Relaxed structures: In5NAs3Sb

In In5NAs3Sb, one Sb atom in 4 was replaced by Si, Se or Te. All runs used one cell of 40 atoms, in which the atoms and the lattice relaxed.

In5NAs3Sb (R3m), relaxed in HSE06:
{"group": "R3m", "cell": {"a": 4.222, "c": 52.298}, "sites": [["As", "3a", 0, 0, 0.2042], ["As", "3a", 0, 0, 0.3921], ["As", "3a", 0, 0, 0.6058], ["In", "3a", 0, 0, 0.1543], ["In", "3a", 0, 0, 0.3412], ["In", "3a", 0, 0, 0.5558], ["In", "3a", 0, 0, 0.743], ["In", "3a", 0, 0, 0.9576], ["N", "3a", 0, 0, 0.9988], ["Sb", "3a", 0, 0, 0.7971]]}

In5NAs3Sb (R3m), relaxed in HSEsol:
{"group": "R3m", "cell": {"a": 4.175, "c": 51.839}, "sites": [["As", "3a", 0, 0, 0.3942], ["As", "3a", 0, 0, 0.608], ["As", "3a", 0, 0, 0.7958], ["In", "3a", 0, 0, 0.0423], ["In", "3a", 0, 0, 0.257], ["In", "3a", 0, 0, 0.4442], ["In", "3a", 0, 0, 0.6588], ["In", "3a", 0, 0, 0.8456], ["N", "3a", 0, 0, 0.0011], ["Sb", "3a", 0, 0, 0.203]]}

Si substituting for Sb in In5NAs3Sb (R3m), 1 in 4, relaxed in r2SCAN:
{"group": "R3m", "cell": {"a": 8.399, "c": 52.15}, "sites": [["As", "3a", 0, 0, 0.395], ["As", "3a", 0, 0, 0.6078], ["As", "3a", 0, 0, 0.7962], ["As", "9b", 0.0012, 0.5006, 0.7967], ["As", "9b", 0.1669, 0.3338, 0.7276], ["As", "9b", 0.1704, 0.3409, 0.9407], ["In", "3a", 0, 0, 0.042], ["In", "3a", 0, 0, 0.2523], ["In", "3a", 0, 0, 0.4454], ["In", "3a", 0, 0, 0.6584], ["In", "3a", 0, 0, 0.8463], ["In", "9b", 0.0011, 0.5005, 0.0425], ["In", "9b", 0.0237, 0.5119, 0.8467], ["In", "9b", 0.1671, 0.3343, 0.7777], ["In", "9b", 0.168, 0.336, 0.9914], ["In", "9b", 0.1682, 0.3363, 0.5905], ["N", "3a", 0, 0, 0.0005], ["N", "9b", 0.0015, 0.5007, 0.0011], ["Sb", "9b", 0.0062, 0.5031, 0.203], ["Si", "3a", 0, 0, 0.2026]]}

Si substituting for Sb in In5NAs3Sb (R3m), 1 in 4, relaxed in PBEsol:
{"group": "R3m", "cell": {"a": 8.352, "c": 52.062}, "sites": [["As", "3a", 0, 0, 0.3951], ["As", "3a", 0, 0, 0.6078], ["As", "3a", 0, 0, 0.7965], ["As", "9b", 0.0014, 0.5007, 0.7967], ["As", "9b", 0.1669, 0.3337, 0.7276], ["As", "9b", 0.1705, 0.3411, 0.9408], ["In", "3a", 0, 0, 0.0418], ["In", "3a", 0, 0, 0.2524], ["In", "3a", 0, 0, 0.4453], ["In", "3a", 0, 0, 0.6585], ["In", "3a", 0, 0, 0.8465], ["In", "9b", 0.0011, 0.5006, 0.0423], ["In", "9b", 0.0248, 0.5124, 0.8466], ["In", "9b", 0.1669, 0.3338, 0.7776], ["In", "9b", 0.1678, 0.3356, 0.9916], ["In", "9b", 0.1681, 0.3363, 0.5904], ["N", "3a", 0, 0, 0.0004], ["N", "9b", 0.0012, 0.5006, 0.0009], ["Sb", "9b", 0.0077, 0.5038, 0.2031], ["Si", "3a", 0, 0, 0.2029]]}

Si substituting for Sb in In5NAs3Sb (R3m), 1 in 4, relaxed in HSE06:
{"group": "R3m", "cell": {"a": 8.389, "c": 52.135}, "sites": [["As", "3a", 0, 0, 0.2037], ["As", "3a", 0, 0, 0.3923], ["As", "3a", 0, 0, 0.605], ["As", "9b", 0.0004, 0.5002, 0.6058], ["As", "9b", 0.0071, 0.5035, 0.3927], ["As", "9b", 0.1673, 0.3346, 0.5366], ["In", "3a", 0, 0, 0.1537], ["In", "3a", 0, 0, 0.3417], ["In", "3a", 0, 0, 0.5546], ["In", "3a", 0, 0, 0.7475], ["In", "3a", 0, 0, 0.958], ["In", "9b", 0.0009, 0.5004, 0.5556], ["In", "9b", 0.0026, 0.5013, 0.342], ["In", "9b", 0.0029, 0.5014, 0.743], ["In", "9b", 0.1672, 0.3344, 0.2908], ["In", "9b", 0.1784, 0.3569, 0.4867], ["N", "3a", 0, 0, 0.9993], ["N", "9b", 0.1674, 0.3348, 0.3322], ["Sb", "9b", 0.1697, 0.3395, 0.1304], ["Si", "3a", 0, 0, 0.7973]]}

Si substituting for Sb in In5NAs3Sb (R3m), 1 in 4, relaxed in HSEsol:
{"group": "R3m", "cell": {"a": 8.298, "c": 51.667}, "sites": [["As", "3a", 0, 0, 0.395], ["As", "3a", 0, 0, 0.6078], ["As", "3a", 0, 0, 0.7963], ["As", "9b", 0.0013, 0.5006, 0.7967], ["As", "9b", 0.1669, 0.3337, 0.7276], ["As", "9b", 0.1702, 0.3404, 0.9408], ["In", "3a", 0, 0, 0.0419], ["In", "3a", 0, 0, 0.2526], ["In", "3a", 0, 0, 0.4453], ["In", "3a", 0, 0, 0.6583], ["In", "3a", 0, 0, 0.8464], ["In", "9b", 0.0011, 0.5005, 0.0425], ["In", "9b", 0.0237, 0.5118, 0.8466], ["In", "9b", 0.1671, 0.3341, 0.7777], ["In", "9b", 0.1678, 0.3356, 0.9914], ["In", "9b", 0.168, 0.3361, 0.5903], ["N", "3a", 0, 0, 0.0005], ["N", "9b", 0.0013, 0.5006, 0.001], ["Sb", "9b", 0.0065, 0.5032, 0.2031], ["Si", "3a", 0, 0, 0.2029]]}

Se substituting for Sb in In5NAs3Sb (R3m), 1 in 4, relaxed in r2SCAN:
{"group": "R3m", "cell": {"a": 8.441, "c": 52.191}, "sites": [["As", "3a", 0, 0, 0.3955], ["As", "3a", 0, 0, 0.6081], ["As", "3a", 0, 0, 0.7948], ["As", "9b", 0.0041, 0.5021, 0.7965], ["As", "9b", 0.1673, 0.3346, 0.9406], ["As", "9b", 0.1673, 0.3346, 0.7272], ["In", "3a", 0, 0, 0.0415], ["In", "3a", 0, 0, 0.2565], ["In", "3a", 0, 0, 0.4457], ["In", "3a", 0, 0, 0.6594], ["In", "3a", 0, 0, 0.8444], ["In", "9b", 0.0009, 0.5004, 0.2571], ["In", "9b", 0.002, 0.501, 0.0426], ["In", "9b", 0.167, 0.334, 0.1798], ["In", "9b", 0.1673, 0.3345, 0.7771], ["In", "9b", 0.1686, 0.3372, 0.9923], ["N", "3a", 0, 0, 0.0002], ["N", "9b", 0.0035, 0.5018, 0.0012], ["Sb", "9b", 0.1697, 0.3395, 0.5363], ["Se", "3a", 0, 0, 0.2017]]}

Se substituting for Sb in In5NAs3Sb (R3m), 1 in 4, relaxed in PBEsol:
{"group": "R3m", "cell": {"a": 8.4, "c": 52.008}, "sites": [["As", "3a", 0, 0, 0.3956], ["As", "3a", 0, 0, 0.6081], ["As", "3a", 0, 0, 0.7944], ["As", "9b", 0.0041, 0.5021, 0.7967], ["As", "9b", 0.1675, 0.335, 0.7272], ["As", "9b", 0.1676, 0.3352, 0.9407], ["In", "3a", 0, 0, 0.0413], ["In", "3a", 0, 0, 0.256], ["In", "3a", 0, 0, 0.4459], ["In", "3a", 0, 0, 0.6595], ["In", "3a", 0, 0, 0.8439], ["In", "9b", 0.0005, 0.5002, 0.2571], ["In", "9b", 0.0023, 0.5011, 0.0426], ["In", "9b", 0.1672, 0.3344, 0.1801], ["In", "9b", 0.1678, 0.3355, 0.7771], ["In", "9b", 0.1687, 0.3375, 0.9923], ["N", "3a", 0, 0, 0.9999], ["N", "9b", 0.0036, 0.5018, 0.0011], ["Sb", "9b", 0.1707, 0.3414, 0.5365], ["Se", "3a", 0, 0, 0.2019]]}

Se substituting for Sb in In5NAs3Sb (R3m), 1 in 4, relaxed in HSE06:
{"group": "R3m", "cell": {"a": 8.433, "c": 52.179}, "sites": [["As", "3a", 0, 0, 0.3954], ["As", "3a", 0, 0, 0.608], ["As", "3a", 0, 0, 0.7949], ["As", "9b", 0.004, 0.502, 0.7965], ["As", "9b", 0.1671, 0.3342, 0.9406], ["As", "9b", 0.1673, 0.3346, 0.7273], ["In", "3a", 0, 0, 0.0415], ["In", "3a", 0, 0, 0.2566], ["In", "3a", 0, 0, 0.4457], ["In", "3a", 0, 0, 0.6593], ["In", "3a", 0, 0, 0.8444], ["In", "9b", 0.0009, 0.5005, 0.257], ["In", "9b", 0.0019, 0.5009, 0.0425], ["In", "9b", 0.1669, 0.3337, 0.1799], ["In", "9b", 0.1673, 0.3345, 0.7772], ["In", "9b", 0.1685, 0.3369, 0.9923], ["N", "3a", 0, 0, 0.0004], ["N", "9b", 0.0033, 0.5016, 0.0013], ["Sb", "9b", 0.1698, 0.3395, 0.5362], ["Se", "3a", 0, 0, 0.2017]]}

Se substituting for Sb in In5NAs3Sb (R3m), 1 in 4, relaxed in HSEsol:
{"group": "R3m", "cell": {"a": 8.341, "c": 51.678}, "sites": [["As", "3a", 0, 0, 0.2052], ["As", "3a", 0, 0, 0.3919], ["As", "3a", 0, 0, 0.6045], ["As", "9b", 0.0014, 0.5007, 0.6061], ["As", "9b", 0.0014, 0.5007, 0.3927], ["As", "9b", 0.1687, 0.3375, 0.5367], ["In", "3a", 0, 0, 0.1556], ["In", "3a", 0, 0, 0.3407], ["In", "3a", 0, 0, 0.5542], ["In", "3a", 0, 0, 0.7437], ["In", "3a", 0, 0, 0.9586], ["In", "9b", 0.0003, 0.5002, 0.1534], ["In", "9b", 0.0014, 0.5007, 0.5562], ["In", "9b", 0.0036, 0.5018, 0.3411], ["In", "9b", 0.1671, 0.3341, 0.0763], ["In", "9b", 0.1677, 0.3354, 0.2909], ["N", "3a", 0, 0, 0.9999], ["N", "9b", 0.1682, 0.3364, 0.3322], ["Sb", "9b", 0.0065, 0.5033, 0.7969], ["Se", "3a", 0, 0, 0.7981]]}

Te substituting for Sb in In5NAs3Sb (R3m), 1 in 4, relaxed in r2SCAN:
{"group": "R3m", "cell": {"a": 8.469, "c": 52.389}, "sites": [["As", "3a", 0, 0, 0.3945], ["As", "3a", 0, 0, 0.6081], ["As", "3a", 0, 0, 0.795], ["As", "9b", 0.0017, 0.5009, 0.7957], ["As", "9b", 0.0036, 0.5018, 0.6079], ["As", "9b", 0.1668, 0.3337, 0.7273], ["In", "3a", 0, 0, 0.0422], ["In", "3a", 0, 0, 0.2598], ["In", "3a", 0, 0, 0.4444], ["In", "3a", 0, 0, 0.6594], ["In", "3a", 0, 0, 0.8445], ["In", "9b", 0.0002, 0.5001, 0.6593], ["In", "9b", 0.0006, 0.5003, 0.0424], ["In", "9b", 0.0024, 0.5012, 0.257], ["In", "9b", 0.1667, 0.3334, 0.7771], ["In", "9b", 0.1726, 0.3451, 0.1787], ["N", "3a", 0, 0, 0.001], ["N", "9b", 0.0006, 0.5003, 0.0012], ["Sb", "9b", 0.1696, 0.3392, 0.5361], ["Te", "3a", 0, 0, 0.2029]]}

Te substituting for Sb in In5NAs3Sb (R3m), 1 in 4, relaxed in PBEsol:
{"group": "R3m", "cell": {"a": 8.427, "c": 52.211}, "sites": [["As", "3a", 0, 0, 0.2052], ["As", "3a", 0, 0, 0.3917], ["As", "3a", 0, 0, 0.6055], ["As", "9b", 0.0005, 0.5003, 0.6061], ["As", "9b", 0.1676, 0.3351, 0.5376], ["As", "9b", 0.1684, 0.3368, 0.7254], ["In", "3a", 0, 0, 0.1557], ["In", "3a", 0, 0, 0.3405], ["In", "3a", 0, 0, 0.5555], ["In", "3a", 0, 0, 0.7406], ["In", "3a", 0, 0, 0.958], ["In", "9b", 0.0003, 0.5001, 0.3406], ["In", "9b", 0.0006, 0.5003, 0.5562], ["In", "9b", 0.0121, 0.506, 0.1545], ["In", "9b", 0.1671, 0.3341, 0.291], ["In", "9b", 0.1678, 0.3356, 0.0764], ["N", "3a", 0, 0, 0.9992], ["N", "9b", 0.1671, 0.3342, 0.3323], ["Sb", "9b", 0.007, 0.5035, 0.7971], ["Te", "3a", 0, 0, 0.797]]}

Te substituting for Sb in In5NAs3Sb (R3m), 1 in 4, relaxed in HSE06:
{"group": "R3m", "cell": {"a": 8.46, "c": 52.375}, "sites": [["As", "3a", 0, 0, 0.3944], ["As", "3a", 0, 0, 0.6081], ["As", "3a", 0, 0, 0.7951], ["As", "9b", 0.0016, 0.5008, 0.7957], ["As", "9b", 0.0036, 0.5018, 0.6078], ["As", "9b", 0.1668, 0.3336, 0.7274], ["In", "3a", 0, 0, 0.0422], ["In", "3a", 0, 0, 0.2597], ["In", "3a", 0, 0, 0.4444], ["In", "3a", 0, 0, 0.6594], ["In", "3a", 0, 0, 0.8446], ["In", "9b", 0.0001, 0.5, 0.4438], ["In", "9b", 0.0003, 0.5001, 0.6593], ["In", "9b", 0.0005, 0.5003, 0.0423], ["In", "9b", 0.0023, 0.5012, 0.2569], ["In", "9b", 0.1724, 0.3449, 0.1788], ["N", "3a", 0, 0, 0.0011], ["N", "9b", 0.0005, 0.5002, 0.0013], ["Sb", "9b", 0.1695, 0.339, 0.5361], ["Te", "3a", 0, 0, 0.2028]]}

Te substituting for Sb in In5NAs3Sb (R3m), 1 in 4, relaxed in HSEsol:
{"group": "R3m", "cell": {"a": 8.368, "c": 51.877}, "sites": [["As", "3a", 0, 0, 0.2049], ["As", "3a", 0, 0, 0.3918], ["As", "3a", 0, 0, 0.6055], ["As", "9b", 0.0003, 0.5002, 0.606], ["As", "9b", 0.1676, 0.3351, 0.5376], ["As", "9b", 0.1685, 0.3369, 0.7254], ["In", "3a", 0, 0, 0.1554], ["In", "3a", 0, 0, 0.3406], ["In", "3a", 0, 0, 0.5556], ["In", "3a", 0, 0, 0.7404], ["In", "3a", 0, 0, 0.9579], ["In", "9b", 0.0113, 0.5057, 0.1545], ["In", "9b", 0.1667, 0.3334, 0.8895], ["In", "9b", 0.1667, 0.3334, 0.6741], ["In", "9b", 0.167, 0.334, 0.2911], ["In", "9b", 0.1678, 0.3357, 0.0764], ["N", "3a", 0, 0, 0.9991], ["N", "9b", 0.167, 0.334, 0.3322], ["Sb", "9b", 0.0056, 0.5028, 0.7971], ["Te", "3a", 0, 0, 0.797]]}
